Triclinic In4BiSb3S4 from first principles

This crystal was modelled from InSbS (C2/m) by replacing 25% of the Sb by Bi in an ordered pattern.

Our DFT code relaxed the cell in r2SCAN+D3(BJ), with our DFT code's soft PAW datasets, plane waves to 500 eV, Gaussian smearing of 0.02 eV. That geometry also served for G0W0@PBEsol (VASP).

Computing times, on virtual CPUs of a shared AMD EPYC server
Method | k-points | One run
r2SCAN+D3(BJ) (our DFT code) | 5×4×4 | 4 min on 1 CPU
r2SCAN+rVV10 (our DFT code) | 5×4×4 | 61 s on 2 CPUs
HSE06+D3(BJ) (our DFT code) | 3×2×2 | 2.2 min on 1 CPU
G0W0@PBEsol (VASP) | 3×2×2 | not given
evGW0@r2SCAN (VASP) | 2×2×2 | not given
One run is the wall time to compute the 12-atom cell from scratch, at fixed geometry with those k-points, plus any analysis of its bands, orbitals and charges, which differs between methods. Semilocal runs correct the energies, forces and stresses of HSE06+D3(BJ) (our DFT code) for a coarse k-mesh, and a single run's time leaves them out.

The G0W0@PBEsol k-mesh misses a band edge, which was reached by a step of 0.37 eV along the r2SCAN+D3(BJ) bands. Spin-orbit coupling is left out of the properties listed below, though the crystal holds Bi and Sb. The formation energy's elemental references include the S8 molecule.

data_In4BiSb3S4
_symmetry_space_group_name_H-M 'P1'
_symmetry_Int_Tables_number 1
_cell_length_a 6.452
_cell_length_b 8.018
_cell_length_c 8.111
_cell_angle_alpha 104.32
_cell_angle_beta 106.16
_cell_angle_gamma 108.08
loop_
_atom_site_label
_atom_site_fract_x
_atom_site_fract_y
_atom_site_fract_z
S1 0.3345 0.8625 0.1127
S2 0.3311 0.3604 0.1125
S3 0.6617 0.1387 0.8868
S4 0.6613 0.6355 0.8875
In1 0.7522 0.9641 0.1036
In2 0.7498 0.4637 0.1059
In3 0.2441 0.0345 0.8944
In4 0.2445 0.5354 0.8963
Bi1 0.1502 0.1486 0.4465
Sb1 0.1263 0.6437 0.4467
Sb2 0.8709 0.8567 0.5532
Sb3 0.8736 0.3562 0.5539

Band gap (eV): r2SCAN+D3(BJ) gives 1.12, G0W0@PBEsol gives 1.37
Formation energy (eV/atom): r2SCAN+D3(BJ) gives −0.476
Volume per atom (Å³): r2SCAN+D3(BJ) gives 29.72

In r2SCAN+D3(BJ) the gap is indirect. The self-consistent evGW0@r2SCAN in the program VASP gives a band gap of 1.66 eV. rVV10 in our DFT code disagrees on the band gap, giving 0.51 eV. Local-orbital LDA in the program GPAW disagrees on the band gap, giving 0.67 eV.

At 0 K, r2SCAN+D3(BJ) finds no imaginary vibration at the zone centre.